Relaxed structures: NbMo2CrN4

A uniaxial stress strained NbMo2CrN4 along [100]. Positive strain is tensile. Indices refer to the conventional cell of the ordered crystal (P2/m). On the hexagonal axes of the simpler crystal in which Cr and Nb aren't told apart, [100] is of the type <10-10>. The atoms and the rest of the lattice relaxed, so that the only stress is the imposed one.

NbMo2CrN4 (P2/m), spin-polarized, unstable to distortion according to a learned potential, relaxed in PBEsol (VASP):
{"group": "P2/m", "cell": {"a": 4.87, "b": 2.829, "c": 5.552, "beta": 90.01}, "sites": [["Cr", "1e", 0.5, 0.5, 0], ["Mo", "1c", 0, 0, 0.5], ["Mo", "1h", 0.5, 0.5, 0.5], ["N", "2m", 0.3419, 0, 0.759], ["N", "2n", 0.1728, 0.5, 0.2473], ["Nb", "1a", 0, 0, 0]]}

NbMo2CrN4 (P2/m), +0.75% uniaxial strain along [100], spin-polarized, relaxed in PBEsol (VASP):
{"group": "P2/m", "cell": {"a": 4.907, "b": 2.822, "c": 5.545, "beta": 90.0}, "sites": [["Cr", "1e", 0.5, 0.5, 0], ["Mo", "1c", 0, 0, 0.5], ["Mo", "1h", 0.5, 0.5, 0.5], ["N", "2m", 0.3407, 0, 0.7591], ["N", "2n", 0.1742, 0.5, 0.2474], ["Nb", "1a", 0, 0, 0]]}

NbMo2CrN4 (P2/m), +1.5% uniaxial strain along [100], spin-polarized, relaxed in PBEsol (VASP):
{"group": "P2/m", "cell": {"a": 4.943, "b": 2.815, "c": 5.538, "beta": 90.01}, "sites": [["Cr", "1e", 0.5, 0.5, 0], ["Mo", "1c", 0, 0, 0.5], ["Mo", "1h", 0.5, 0.5, 0.5], ["N", "2m", 0.3395, 0, 0.2408], ["N", "2n", 0.1755, 0.5, 0.7525], ["Nb", "1a", 0, 0, 0]]}

NbMo2CrN4 (P2/m), +2.25% uniaxial strain along [100], spin-polarized, relaxed in PBEsol (VASP):
{"group": "P2/m", "cell": {"a": 4.98, "b": 2.809, "c": 5.53, "beta": 90.02}, "sites": [["Cr", "1e", 0.5, 0.5, 0], ["Mo", "1c", 0, 0, 0.5], ["Mo", "1h", 0.5, 0.5, 0.5], ["N", "2m", 0.3384, 0, 0.2407], ["N", "2n", 0.1768, 0.5, 0.7524], ["Nb", "1a", 0, 0, 0]]}

NbMo2CrN4 (P2/m), +2.25% uniaxial strain along [100], other dimensions held, spin-polarized, relaxed in PBEsol (VASP):
{"group": "P2/m", "cell": {"a": 4.98, "b": 2.829, "c": 5.552, "beta": 90.01}, "sites": [["Cr", "1e", 0.5, 0.5, 0], ["Mo", "1c", 0, 0, 0.5], ["Mo", "1h", 0.5, 0.5, 0.5], ["N", "2m", 0.3389, 0, 0.759], ["N", "2n", 0.1754, 0.5, 0.2476], ["Nb", "1a", 0, 0, 0]]}
